K2WO2F4 (C2/m)

This crystal was derived from Cs2WO2F4 (C2/m) by replacing Cs by K.

The geometry is from r2SCAN (our DFT code, 500 eV cutoff) under symmetry constraints. Single-point runs followed with the hybrid HSE06 (VASP). Values from PBEsol (our DFT code) and the machine-learned potential PET-MAD-S 1.6 follow a separate relaxation.

Computing times, on virtual CPUs of a shared AMD EPYC server
Method | k-points | One run
r2SCAN (our DFT code) | 5×5×6 | 60 s on 1 CPU
PBEsol (our DFT code) | 5×5×6 | 29 s on 1 CPU
r2SCAN+D3(BJ)-ATM (our DFT code) | 5×5×6 | 36 s on 1 CPU
SCAN+rVV10 (VASP) | 5×5×6 | not given
HSE06 (VASP) | 3×3×3 | not given
PET-MAD-S 1.6 | n/a | under 1 s on 1 CPU
One run is the wall time to compute the 9-atom cell from scratch, at fixed geometry with those k-points, plus any analysis of its bands, orbitals and charges, which differs between methods.

Spin-orbit coupling is left out of the properties listed below, though the crystal holds W.

data_K2WO2F4
_symmetry_space_group_name_H-M 'C2/m'
_symmetry_Int_Tables_number 12
_cell_length_a 10.25
_cell_length_b 5.672
_cell_length_c 4.676
_cell_angle_alpha 90
_cell_angle_beta 91.27
_cell_angle_gamma 90
loop_
_atom_site_label
_atom_site_fract_x
_atom_site_fract_y
_atom_site_fract_z
O1 0.1515 0 0.2069
F1 0.43 0.2561 0.2371
K1 0.6774 0 0.3098
W1 0 0 0

W has 4 F at 1.92 and 2 O at 1.81 Å.

Property | Method and value
Band gap (eV) | r2SCAN gives 2.87, HSE06 gives 4.16, PBEsol gives 2.50
Formation energy (eV/atom) | r2SCAN gives −2.749, PBEsol gives −2.556
Volume per atom (Å³) | r2SCAN gives 15.10, PBEsol gives 15.25, PET-MAD-S 1.6 gives 15.07
Mean static permittivity | r2SCAN gives 10.0, PBEsol gives 12.4
Bulk modulus (GPa) | PET-MAD-S 1.6 gives 33
Mean electronic permittivity | r2SCAN gives 2.51, PBEsol gives 2.62

In r2SCAN the valence edge is mainly O p; the conduction edge is mainly W d and F p.

At 0 K, r2SCAN finds no imaginary vibration at the zone centre, though PBEsol finds a vibration that is very soft or unstable.